Tetragonal In3NbTe2 from first principles

This crystal was modelled from In3SbTe2 (I4/mmm) by replacing Sb by Nb.

How was it computed?
PBEsol: plane-wave DFT, gave the structure
MACE-MPA-0: machine-learned potential, relaxed for itself
r2SCAN: meta-GGA DFT, relaxed for itself

Computing times, on virtual CPUs of a shared Intel Xeon server
Method | k-points | One run
PBEsol | 9×9×9 | 3.5 min on 1 CPU
r2SCAN | 9×9×9 | 1.9 min on 1 CPU
MACE-MPA-0 | n/a | under 1 s on 1 CPU
PBEsol+DMFT (w2dynamics) | 10×10×10 | not given
One run is the wall time to compute the 6-atom cell from scratch, at fixed geometry with those k-points, plus any analysis of its bands, orbitals and charges, which differs between methods. DMFT's k-points and times are for primitive cells, which can have fewer atoms, and one run covers its bands and all the iterations of its loop.

The cell's proportions changed by 27% as it relaxed. A machine-learned potential finds that this structure, once disturbed, distorts and gains at least 303 meV per atom. The density of states is a broadened average over interpolated bands, and can be 20% or more from the value at the Fermi level itself.

Where are the atoms?
data_In3NbTe2
_symmetry_space_group_name_H-M 'I4/mmm'
_symmetry_Int_Tables_number 139
_cell_length_a 3.928
_cell_length_b 3.928
_cell_length_c 21.077
_cell_angle_alpha 90
_cell_angle_beta 90
_cell_angle_gamma 90
loop_
_atom_site_label
_atom_site_fract_x
_atom_site_fract_y
_atom_site_fract_z
In1 0 0 0
In2 0 0 0.3644
Nb1 0 0 0.5
Te1 0 0 0.195

What is known of its stability?
At 0 K, PBEsol finds it unstable, with imaginary vibration at the zone centre (down to 49i cm⁻¹). In PBEsol it is unstable against its elements.

What does the calculation predict?
Property | PBEsol | MACE-MPA-0 | r2SCAN
Formation energy (eV/atom) | 0.302 | 0.132 | 0.219
Volume per atom (Å³) | 27.10 | 30.48 | 29.21
Bulk modulus (GPa) | n/a | 39 | n/a
Density of states at E_F (states/eV per atom) | 0.94 | n/a | 0.90
Highest phonon at Γ (cm⁻¹) | 226 | 220 | 235

It has no band gap in PBEsol, and the states at the Fermi level are mainly Nb d and Te p. Dynamical mean-field theory (PBEsol+DMFT in w2dynamics; U = 3 eV and J = 0.48 eV on Nb d; a static U of 2 eV on Te p) describes the paramagnet at 600 K. Such results depend on U and J, and some true Mott insulators stay metals. The paramagnet is a Fermi liquid. It has a mass enhancement of 1.3 and no large unscreened d moment.